Relaxed structures: ZrIn2Ga

In ZrIn2Ga, every In atom was replaced by Mg, Al or Sn. Each began in the structure of ZrIn2Ga, and the atoms and the lattice relaxed within its symmetry.

ZrIn2Ga (I4/mmm), relaxed in HSEsol (our DFT code):
{"group": "I4/mmm", "cell": {"a": 4.069, "c": 9.655}, "sites": [["Ga", "2b", 0, 0, 0.5], ["In", "4d", 0, 0.5, 0.25], ["Zr", "2a", 0, 0, 0]]}

ZrMg2Ga (I4/mmm), unstable to distortion according to a learned potential, relaxed in r2SCAN+D3(BJ)-ATM (our DFT code):
{"group": "I4/mmm", "cell": {"a": 4.021, "c": 9.994}, "sites": [["Ga", "2b", 0, 0, 0.5], ["Mg", "4d", 0, 0.5, 0.25], ["Zr", "2a", 0, 0, 0]]}

ZrMg2Ga (I4/mmm), unstable to distortion according to a learned potential, relaxed in HSEsol (our DFT code):
{"group": "I4/mmm", "cell": {"a": 3.999, "c": 10.072}, "sites": [["Ga", "2b", 0, 0, 0.5], ["Mg", "4d", 0, 0.5, 0.25], ["Zr", "2a", 0, 0, 0]]}

ZrMg2Ga (I4/mmm), unstable to distortion according to a learned potential, relaxed in LDA (CP2K):
{"group": "I4/mmm", "cell": {"a": 4.0, "c": 9.902}, "sites": [["Ga", "2b", 0, 0, 0.5], ["Mg", "4d", 0, 0.5, 0.25], ["Zr", "2a", 0, 0, 0]]}

ZrAl2Ga (I4/mmm), relaxed in r2SCAN+D3(BJ)-ATM (our DFT code):
{"group": "I4/mmm", "cell": {"a": 3.896, "c": 9.09}, "sites": [["Al", "4d", 0, 0.5, 0.25], ["Ga", "2b", 0, 0, 0.5], ["Zr", "2a", 0, 0, 0]]}

ZrAl2Ga (I4/mmm), relaxed in OFR2 (VASP):
{"group": "I4/mmm", "cell": {"a": 3.893, "c": 9.082}, "sites": [["Al", "4d", 0, 0.5, 0.25], ["Ga", "2b", 0, 0, 0.5], ["Zr", "2a", 0, 0, 0]]}

ZrSn2Ga (I4/mmm), relaxed in LDA (VASP):
{"group": "I4/mmm", "cell": {"a": 4.219, "c": 9.233}, "sites": [["Ga", "2b", 0, 0, 0.5], ["Sn", "4d", 0, 0.5, 0.25], ["Zr", "2a", 0, 0, 0]]}

ZrSn2Ga (I4/mmm), relaxed in r2SCAN+D3(BJ)-ATM (our DFT code):
{"group": "I4/mmm", "cell": {"a": 4.256, "c": 9.401}, "sites": [["Ga", "2b", 0, 0, 0.5], ["Sn", "4d", 0, 0.5, 0.25], ["Zr", "2a", 0, 0, 0]]}

ZrSn2Ga (I4/mmm), relaxed in OFR2 (VASP):
{"group": "I4/mmm", "cell": {"a": 4.245, "c": 9.384}, "sites": [["Ga", "2b", 0, 0, 0.5], ["Sn", "4d", 0, 0.5, 0.25], ["Zr", "2a", 0, 0, 0]]}

ZrSn2Ga (I4/mmm), relaxed in HSE06 (our DFT code):
{"group": "I4/mmm", "cell": {"a": 4.31, "c": 9.268}, "sites": [["Ga", "2b", 0, 0, 0.5], ["Sn", "4d", 0, 0.5, 0.25], ["Zr", "2a", 0, 0, 0]]}

ZrSn2Ga (I4/mmm), relaxed in HSEsol (our DFT code):
{"group": "I4/mmm", "cell": {"a": 4.197, "c": 9.458}, "sites": [["Ga", "2b", 0, 0, 0.5], ["Sn", "4d", 0, 0.5, 0.25], ["Zr", "2a", 0, 0, 0]]}

ZrMg2Ga (I4/mmm), held on the lattice of ZrIn2Ga, relaxed in r2SCAN+D3(BJ)-ATM (our DFT code):
{"group": "I4/mmm", "cell": {"a": 4.09, "c": 9.741}, "sites": [["Ga", "2b", 0, 0, 0.5], ["Mg", "4d", 0, 0.5, 0.25], ["Zr", "2a", 0, 0, 0]]}

ZrMg2Ga (I4/mmm), held on the lattice of ZrIn2Ga, relaxed in HSEsol (our DFT code):
{"group": "I4/mmm", "cell": {"a": 4.069, "c": 9.655}, "sites": [["Ga", "2b", 0, 0, 0.5], ["Mg", "4d", 0, 0.5, 0.25], ["Zr", "2a", 0, 0, 0]]}

ZrMg2Ga (I4/mmm), held on the lattice of ZrIn2Ga, relaxed in LDA (CP2K):
{"group": "I4/mmm", "cell": {"a": 4.042, "c": 9.605}, "sites": [["Ga", "2b", 0, 0, 0.5], ["Mg", "4d", 0, 0.5, 0.25], ["Zr", "2a", 0, 0, 0]]}
